Crystal record: Ba3Zr2TiO9 (P4/mmm)

The starting structure is that of BaZrO3 (Pm-3m), with 1/3 of the Zr replaced by Ti in one ordered arrangement.

Structure relaxed by r2SCAN in the program VASP. Also run on that structure: the hybrid HSE06 (VASP). Relaxed separately: PBEsol (Quantum ESPRESSO) and the machine-learned potential MACE-MPA-0.

Computing times, on virtual CPUs of a shared Intel Xeon server
Method | k-points | One run
r2SCAN (VASP) | 6×6×2 | not given
r2SCAN (GPAW) | 6×6×2 | 45 min on 8 CPUs
PBEsol (Quantum ESPRESSO) | 6×6×2 | not given
HSE06 (VASP) | 4×4×1 | not given
MACE-MPA-0 | n/a | under 1 s on 1 CPU
One run is the wall time to compute the 15-atom cell from scratch, at fixed geometry with those k-points, plus any analysis of its bands, orbitals and charges, which differs between methods.

A machine-learned potential finds that this structure, once disturbed, distorts and gains at least 14 meV per atom.

data_Ba3Zr2TiO9
_symmetry_space_group_name_H-M 'P4/mmm'
_symmetry_Int_Tables_number 123
_cell_length_a 4.152
_cell_length_b 4.152
_cell_length_c 12.369
_cell_angle_alpha 90
_cell_angle_beta 90
_cell_angle_gamma 90
loop_
_atom_site_label
_atom_site_fract_x
_atom_site_fract_y
_atom_site_fract_z
O1 0 0.5 0.1703
O2 0.5 0.5 0.3435
O3 0.5 0.5 0
O4 0 0.5 0.5
Ti1 0.5 0.5 0.5
Zr1 0.5 0.5 0.1706
Ba1 0 0 0.3428
Ba2 0 0 0

Zr has 6 O at 2.08 to 2.14 Å; Ti has 6 O at 1.94 to 2.08 Å.

Property | Method and value
Band gap (eV) | r2SCAN gives 2.24, HSE06 gives 3.27, PBEsol gives 1.86
Formation energy (eV/atom) | r2SCAN gives −3.573, PBEsol gives −3.325, MACE-MPA-0 gives −3.314
Volume per atom (Å³) | r2SCAN gives 14.21, PBEsol gives 14.00, MACE-MPA-0 gives 14.69
Bulk modulus (GPa) | MACE-MPA-0 gives 154
Harmonic-mean electron mass (m_e) | r2SCAN gives 0.774

In r2SCAN the gap is indirect; the valence edge is mainly O p; the conduction edge is mainly Ti d.

At 0 K, MACE-MPA-0 finds it unstable, with imaginary vibration at the zone centre (down to 316i cm⁻¹).